Relaxed structures: Si4C3Ge

A uniaxial stress strained Si4C3Ge along [001]. Positive strain is tensile. Indices refer to the conventional cell of the ordered crystal (Cm). The atoms and the rest of the lattice relaxed, so that the only stress is the imposed one.

Si4C3Ge (Cm), relaxed in PBEsol (GPAW):
{"group": "Cm", "cell": {"a": 10.991, "b": 3.17, "c": 5.797, "beta": 99.44}, "sites": [["C", "2a", 0.0079, 0, 0.0147], ["C", "2a", 0.25, 0.5, 0.25], ["C", "2a", 0.4931, 0, 0.4824], ["Ge", "2a", 0.2438, 0, 0.7393], ["Si", "2a", 0.0319, 0, 0.6783], ["Si", "2a", 0.0709, 0.5, 0.191], ["Si", "2a", 0.3179, 0, 0.3984], ["Si", "2a", 0.3345, 0.5, 0.9959]]}

Si4C3Ge (Cm), -2% uniaxial strain along [001], relaxed in PBEsol (GPAW):
{"group": "Cm", "cell": {"a": 11.028, "b": 3.192, "c": 5.681, "beta": 99.59}, "sites": [["C", "2a", 0.0072, 0.5, 0.517], ["C", "2a", 0.2502, 0, 0.7494], ["C", "2a", 0.492, 0.5, 0.9847], ["Ge", "2a", 0.2569, 0.5, 0.2597], ["Si", "2a", 0.165, 0, 0.0058], ["Si", "2a", 0.1821, 0.5, 0.6027], ["Si", "2a", 0.4288, 0, 0.8089], ["Si", "2a", 0.4678, 0.5, 0.3218]]}

Si4C3Ge (Cm), -1% uniaxial strain along [001], relaxed in PBEsol (GPAW):
{"group": "Cm", "cell": {"a": 11.009, "b": 3.181, "c": 5.739, "beta": 99.51}, "sites": [["C", "2a", 0.0079, 0, 0.015], ["C", "2a", 0.2499, 0.5, 0.2503], ["C", "2a", 0.4929, 0, 0.4827], ["Ge", "2a", 0.2434, 0, 0.7398], ["Si", "2a", 0.0321, 0, 0.6783], ["Si", "2a", 0.071, 0.5, 0.191], ["Si", "2a", 0.3179, 0, 0.3979], ["Si", "2a", 0.3348, 0.5, 0.995]]}

Si4C3Ge (Cm), +1% uniaxial strain along [001], relaxed in PBEsol (GPAW):
{"group": "Cm", "cell": {"a": 10.97, "b": 3.158, "c": 5.855, "beta": 99.36}, "sites": [["C", "2a", 0.0079, 0, 0.0146], ["C", "2a", 0.2501, 0.5, 0.2498], ["C", "2a", 0.4933, 0, 0.4821], ["Ge", "2a", 0.2441, 0, 0.7387], ["Si", "2a", 0.0316, 0, 0.6781], ["Si", "2a", 0.0707, 0.5, 0.1909], ["Si", "2a", 0.3179, 0, 0.3989], ["Si", "2a", 0.3344, 0.5, 0.997]]}

Si4C3Ge (Cm), +2% uniaxial strain along [001], relaxed in PBEsol (GPAW):
{"group": "Cm", "cell": {"a": 10.947, "b": 3.143, "c": 5.913, "beta": 99.26}, "sites": [["C", "2a", 0.008, 0, 0.0145], ["C", "2a", 0.2502, 0.5, 0.2496], ["C", "2a", 0.4935, 0, 0.4815], ["Ge", "2a", 0.2442, 0, 0.7378], ["Si", "2a", 0.0312, 0, 0.6779], ["Si", "2a", 0.0705, 0.5, 0.191], ["Si", "2a", 0.3181, 0, 0.3992], ["Si", "2a", 0.3343, 0.5, 0.9984]]}

Si4C3Ge (Cm), +2% uniaxial strain along [001], other dimensions held, relaxed in PBEsol (GPAW):
{"group": "Cm", "cell": {"a": 10.997, "b": 3.17, "c": 5.913, "beta": 99.62}, "sites": [["C", "2a", 0.0077, 0, 0.0149], ["C", "2a", 0.2505, 0.5, 0.2494], ["C", "2a", 0.4932, 0, 0.4822], ["Ge", "2a", 0.2446, 0, 0.7383], ["Si", "2a", 0.0318, 0, 0.678], ["Si", "2a", 0.0705, 0.5, 0.1908], ["Si", "2a", 0.3178, 0, 0.3992], ["Si", "2a", 0.3339, 0.5, 0.9972]]}
